Trigonal Gd14Sn3As12 from first principles

The starting structure is that of Sr14Sn3As12 (R3), with Sr replaced by Gd.

VASP relaxed the atoms and the lattice in PBE+U, with PBE PAW potentials (As, Sn_d, Gd), a 520 eV cutoff, Gaussian smearing of 0.1 eV, U = 6 eV on Gd f and 3×3×3 k-points along the computed cell's own vectors. The spins are collinear and spin–orbit coupling is left out, so no moment has an orbital part. An atom's moment is the part within a sphere round it, so the atoms' moments needn't add up to the cell's. In a test, a search of spin orders like the one below ended with antiparallel spins for three in four known antiferromagnets, and with parallel ones for seven in eight ferromagnets.

Computing times, on virtual CPUs of a shared Intel Xeon server
Method | k-points | Work | Runs | Total CPU time
PBE+U (VASP) | 3×3×3 | 1 cell of 29 atoms, relaxed | 6 | 87 h
A total includes any relaxation, mostly from another method's geometry, and further runs for band edges, spin states, other properties or references, whose cells and meshes can differ.

A machine-learned potential finds that the relaxed structure, once disturbed, distorts and gains about 30 meV per atom or more. The PBE+U formation energy is against the pure elements, each relaxed by the same method, and has no fitted corrections. In a test on known compounds, such values lay typically 0.05 eV per atom from measured enthalpies, and over 0.18 in one case of ten. It doesn't show whether the crystal is stable against other compounds.

Net spin moment of the 29-atom cell: PBE+U gives 103.22 μB
Formation energy: PBE+U gives −1.003 eV/atom
Volume: PBE+U gives 25.35 Å³ per atom

In PBE+U the state given has parallel spins, and no gap or one of under 0.1 eV. Its spins started with sizes of 7 μB on Gd. The crystal was first relaxed from a start with parallel spins, and two other patterns of signs were then tried at that geometry. The first state is the one given. The nearest other had antiparallel spins that don't cancel, with a net moment of 88.49 μB for this cell, and lay 3 meV per atom of Gd above it. So small a difference leaves the true order open. The relaxation kept the symmetry of the atoms and their starting spins. Any distortions of under 0.02 Å were then averaged out.

The crystal is trigonal, R3 (No. 146, hexagonal axes), with a = 12.638 Å, c = 15.946 Å. These and the sites are of the conventional cell, and the computed one has 29 atoms.

Element | Site | Position | Spin moment in PBE+U (μB)
As | 9b | 0.0906, 0.4822, 0.2100 | −0.05
As | 9b | 0.4151, 0.2791, 0.1358 | −0.07
As | 9b | 0.1661, 0.2131, 0.3026 | −0.08
As | 9b | 0.0405, 0.2301, 0.0643 | −0.06
Sn | 3a | 0, 0, 0.9880 | 0.04
Sn | 3a | 0, 0, 0.8153 | 0.02
Sn | 3a | 0, 0, 0.6013 | 0.01
Gd | 9b | 0.2553, 0.3849, 0.1594 | 6.99
Gd | 9b | 0.4785, 0.0765, 0.0613 | 6.98
Gd | 9b | 0.2880, 0.0729, 0.2437 | 6.99
Gd | 9b | 0.5991, 0.0602, 0.3163 | 6.98
Gd | 3a | 0, 0, 0.1718 | 7.04
Gd | 3a | 0, 0, 0.3983 | 7.06